Relaxed structures: PtNiCu2

Films of PtNiCu2 with (110) faces were cut to different thicknesses. Each has the bulk's composition, and bare surfaces. Indices refer to the conventional cell of the ordered crystal (Pmm2). The in-plane lattice was held at the bulk's, and all atoms relaxed.

The (110) surface of PtNiCu2 (Pmm2), 4.2 Å film, relaxed in PBEsol (VASP):
8
Lattice="5.1631 0 0 0 4.4417 0 0 0 15.1165" pbc="T T F"
Pt 1.318 0.665 6.478
Cu 3.884 0.654 6.512
Cu 5.123 2.868 6.501
Ni 2.582 2.86 6.573
Ni 2.582 1.385 8.544
Cu 5.123 1.377 8.615
Pt 1.318 3.579 8.639
Cu 3.884 3.59 8.604

The (110) surface of PtNiCu2 (Pmm2), 6.3 Å film, relaxed in PBEsol (VASP):
12
Lattice="5.1631 0 0 0 4.4417 0 0 0 17.233" pbc="T T F"
Pt 1.33 0.612 6.481
Cu 3.889 0.598 6.516
Cu 5.111 2.814 6.497
Ni 2.576 2.794 6.581
Ni 2.637 1.349 8.617
Cu 5.108 1.349 8.617
Pt 1.296 3.57 8.617
Cu 3.87 3.57 8.617
Cu 3.889 2.1 10.717
Ni 2.576 4.346 10.652
Cu 5.111 4.326 10.736
Pt 1.33 2.086 10.752

The (110) surface of PtNiCu2 (Pmm2), 8.5 Å film, relaxed in PBEsol (VASP):
16
Lattice="5.1631 0 0 0 4.4417 0 0 0 19.3495" pbc="T T F"
Pt 1.324 0.609 6.475
Cu 3.884 0.603 6.525
Cu 5.116 2.819 6.509
Ni 2.584 2.799 6.59
Ni 2.62 1.323 8.619
Cu 5.105 1.334 8.606
Pt 1.309 3.566 8.63
Cu 3.874 3.55 8.633
Pt 1.309 2.028 10.72
Cu 3.874 2.044 10.716
Ni 2.62 4.271 10.73
Cu 5.105 4.26 10.743
Cu 3.884 0.55 12.825
Ni 2.584 2.795 12.759
Cu 5.116 2.775 12.841
Pt 1.324 0.543 12.875
